Relaxed structures: RbLaSn2O6

Biaxial strain was applied to RbLaSn2O6 in the (100) plane. Positive strain is tensile. Indices refer to the conventional cell of the ordered crystal (P4/mmm). The atoms and the rest of the lattice relaxed, so that the only stress is the imposed one.

RbLaSn2O6 (P4/mmm), -0.75% biaxial strain in the (100) plane, relaxed in PBEsol (VASP):
{"group": "Pmmm", "cell": {"a": 4.039, "b": 4.089, "c": 8.126}, "sites": [["La", "1f", 0.5, 0.5, 0], ["O", "1a", 0, 0, 0], ["O", "1c", 0, 0, 0.5], ["O", "2r", 0, 0.5, 0.2145], ["O", "2s", 0.5, 0, 0.2144], ["Rb", "1h", 0.5, 0.5, 0.5], ["Sn", "2q", 0, 0, 0.2528]]}

RbLaSn2O6 (P4/mmm), +0.75% biaxial strain in the (100) plane, relaxed in PBEsol (VASP):
{"group": "Pmmm", "cell": {"a": 4.052, "b": 4.1, "c": 8.249}, "sites": [["La", "1f", 0.5, 0.5, 0], ["O", "1a", 0, 0, 0], ["O", "1c", 0, 0, 0.5], ["O", "2r", 0, 0.5, 0.2135], ["O", "2s", 0.5, 0, 0.2134], ["Rb", "1h", 0.5, 0.5, 0.5], ["Sn", "2q", 0, 0, 0.2527]]}

RbLaSn2O6 (P4/mmm), +1.5% biaxial strain in the (100) plane, relaxed in PBEsol (VASP):
{"group": "Pmmm", "cell": {"a": 4.034, "b": 4.131, "c": 8.31}, "sites": [["La", "1f", 0.5, 0.5, 0], ["O", "1a", 0, 0, 0], ["O", "1c", 0, 0, 0.5], ["O", "2r", 0, 0.5, 0.2129], ["O", "2s", 0.5, 0, 0.2129], ["Rb", "1h", 0.5, 0.5, 0.5], ["Sn", "2q", 0, 0, 0.2526]]}

RbLaSn2O6 (P4/mmm), +1.5% biaxial strain in the (100) plane, other dimensions held, relaxed in PBEsol (VASP):
{"group": "Pmmm", "cell": {"a": 4.07, "b": 4.131, "c": 8.31}, "sites": [["La", "1f", 0.5, 0.5, 0], ["O", "1a", 0, 0, 0], ["O", "1c", 0, 0, 0.5], ["O", "2r", 0, 0.5, 0.2126], ["O", "2s", 0.5, 0, 0.2127], ["Rb", "1h", 0.5, 0.5, 0.5], ["Sn", "2q", 0, 0, 0.2523]]}
